Relaxed structures: Cu3Sn

The amount of Co in Cu3Sn was varied, by putting it in place of one Cu atom in cells of 24, 16 and 8 atoms. In each cell the atoms and the lattice relaxed.

Co substituting for Cu in Cu3Sn (P63/mmc), 5.56% Co, spin-polarized, relaxed in PBEsol:
24
Lattice="5.4691 -0.0161 4.2464 -2.7484 4.7283 4.2464 -2.7239 -4.718 4.2506" pbc="T T T"
Cu -1.319 -0.768 3.204
Cu 1.255 -0.754 3.193
Cu -0.011 1.44 3.179
Cu -1.461 -3.983 5.31
Sn -2.759 -1.56 5.35
Sn 2.725 -1.576 5.31
Cu -0.004 -1.492 5.3
Cu -1.258 0.723 5.31
Cu 1.288 0.744 5.319
Cu 4.174 0.715 5.303
Sn -0.031 3.164 5.27
Cu -2.763 3.276 5.319
Sn -0.003 -3.147 7.435
Co -4.075 -0.796 7.435
Cu -1.255 -0.715 7.44
Cu 1.278 -0.715 7.427
Sn -2.766 1.519 7.415
Cu 0.003 1.522 7.416
Cu 1.471 3.988 7.41
Cu 2.748 -3.289 7.455
Sn 2.768 1.615 7.451
Cu 1.248 0.734 9.547
Cu -0.008 -1.466 9.56
Cu -1.283 0.752 9.563

Co substituting for Cu in Cu3Sn (P63/mmc), 8.33% Co, spin-polarized, relaxed in PBEsol:
16
Lattice="5.4614 -0.0369 0 -2.7627 4.7113 0 0 0 8.5279" pbc="T T T"
Cu 4.187 0.699 1.048
Cu 1.261 0.739 1.074
Sn -0.054 3.148 1.104
Cu 2.69 3.213 1.074
Cu 0.009 1.432 3.198
Sn 2.734 1.538 3.198
Co -1.379 3.912 3.198
Cu 1.463 3.95 3.198
Cu 1.261 0.739 5.322
Cu 4.187 0.699 5.348
Sn -0.054 3.148 5.292
Cu 2.69 3.213 5.322
Cu -0.013 1.5 7.462
Sn 2.719 1.546 7.462
Cu 1.393 3.936 7.462
Cu -1.504 3.984 7.462

Co substituting for Cu in Cu3Sn (P63/mmc), 16.7% Co, spin-polarized, relaxed in PBEsol:
8
Lattice="0 0 4.2624 5.436 -0.0584 0 2.6674 4.6201 0" pbc="T T T"
Cu 1.24 0.744 1.066
Cu 4.163 0.677 1.066
Sn 5.334 3.08 1.066
Cu 2.643 3.174 1.066
Cu 5.435 1.391 3.197
Sn 2.709 1.516 3.197
Co 4.041 3.827 3.197
Cu 6.847 3.838 3.197
